Relaxed structures: RuN2

Superlattices of RuN2 and OsN2 were built with (010) interfaces. Each has n planes of Ru and then n of Os, and n was varied. Each stands free: its atoms and lattice relaxed, so the two kinds of layer share one in-plane lattice. The two pure crystals are given unstrained, in the same structure.

RuN2 (Pnnm), relaxed in MS-B86bl (VASP):
{"group": "Pnnm", "cell": {"a": 4.084, "b": 4.909, "c": 2.701}, "sites": [["N", "4g", 0.1224, 0.4072, 0], ["Ru", "2a", 0, 0, 0]]}

RuN2 (Pnnm), relaxed in HSE06 (our DFT code):
{"group": "Pnnm", "cell": {"a": 4.028, "b": 4.866, "c": 2.696}, "sites": [["N", "4g", 0.1221, 0.4098, 0], ["Ru", "2a", 0, 0, 0]]}

RuN2 (Pnnm), relaxed in HSEsol (our DFT code):
{"group": "Pnnm", "cell": {"a": 4.014, "b": 4.834, "c": 2.665}, "sites": [["N", "4g", 0.1222, 0.4086, 0], ["Ru", "2a", 0, 0, 0]]}

OsRuN4 (P2/m), 1 + 1 superlattice, relaxed in PBEsol (our DFT code):
{"group": "P2/m", "cell": {"a": 4.085, "b": 2.666, "c": 4.88, "beta": 90.03}, "sites": [["N", "2m", 0.1232, 0, 0.4052], ["N", "2n", 0.3737, 0.5, 0.9058], ["Os", "1a", 0, 0, 0], ["Ru", "1h", 0.5, 0.5, 0.5]]}

OsRuN4 (P2/m), 1 + 1 superlattice, relaxed in MS-B86bl (VASP):
{"group": "P2/m", "cell": {"a": 4.112, "b": 2.684, "c": 4.924, "beta": 90.17}, "sites": [["N", "2m", 0.1233, 0, 0.405], ["N", "2n", 0.3738, 0.5, 0.9051], ["Os", "1a", 0, 0, 0], ["Ru", "1h", 0.5, 0.5, 0.5]]}

OsRuN4 (P2/m), 1 + 1 superlattice, relaxed in HSE06 (our DFT code):
{"group": "P2/m", "cell": {"a": 4.065, "b": 2.673, "c": 4.88, "beta": 90.24}, "sites": [["N", "2m", 0.1219, 0, 0.4068], ["N", "2n", 0.3746, 0.5, 0.9074], ["Os", "1a", 0, 0, 0], ["Ru", "1h", 0.5, 0.5, 0.5]]}

OsRuN4 (P2/m), 1 + 1 superlattice, relaxed in HSEsol (our DFT code):
{"group": "P2/m", "cell": {"a": 4.048, "b": 2.65, "c": 4.853, "beta": 90.23}, "sites": [["N", "2m", 0.1224, 0, 0.4065], ["N", "2n", 0.3747, 0.5, 0.9068], ["Os", "1a", 0, 0, 0], ["Ru", "1h", 0.5, 0.5, 0.5]]}

OsRuN4 (Pmn21), 2 + 2 superlattice, relaxed in PBEsol (our DFT code):
{"group": "Pmn2_1", "cell": {"a": 2.666, "b": 9.76, "c": 4.087}, "sites": [["N", "2a", 0, 0.3273, 0.1273], ["N", "2a", 0, 0.4229, 0.8744], ["N", "2a", 0, 0.8286, 0.1222], ["N", "2a", 0, 0.9218, 0.8762], ["Os", "2a", 0, 0.6263, 0.9998], ["Ru", "2a", 0, 0.1237, 0]]}

OsRuN4 (Pmn21), 2 + 2 superlattice, relaxed in HSEsol (our DFT code):
{"group": "Pmn2_1", "cell": {"a": 2.651, "b": 9.709, "c": 4.047}, "sites": [["N", "2a", 0, 0.328, 0.1271], ["N", "2a", 0, 0.4226, 0.8771], ["N", "2a", 0, 0.8292, 0.1207], ["N", "2a", 0, 0.9211, 0.8755], ["Os", "2a", 0, 0.6263, 0.0003], ["Ru", "2a", 0, 0.1235, 0.9994]]}

OsN2 (Pnnm), relaxed in r2SCAN (our DFT code):
{"group": "Pnnm", "cell": {"a": 4.115, "b": 4.922, "c": 2.682}, "sites": [["N", "4g", 0.1269, 0.4041, 0], ["Os", "2a", 0, 0, 0]]}

OsN2 (Pnnm), relaxed in MS-B86bl (VASP):
{"group": "Pnnm", "cell": {"a": 4.139, "b": 4.938, "c": 2.672}, "sites": [["N", "4g", 0.1275, 0.4027, 0], ["Os", "2a", 0, 0, 0]]}

OsN2 (Pnnm), relaxed in HSE06 (our DFT code):
{"group": "Pnnm", "cell": {"a": 4.094, "b": 4.897, "c": 2.66}, "sites": [["N", "4g", 0.1258, 0.4051, 0], ["Os", "2a", 0, 0, 0]]}

OsN2 (Pnnm), relaxed in HSEsol (our DFT code):
{"group": "Pnnm", "cell": {"a": 4.077, "b": 4.872, "c": 2.641}, "sites": [["N", "4g", 0.1258, 0.4049, 0], ["Os", "2a", 0, 0, 0]]}
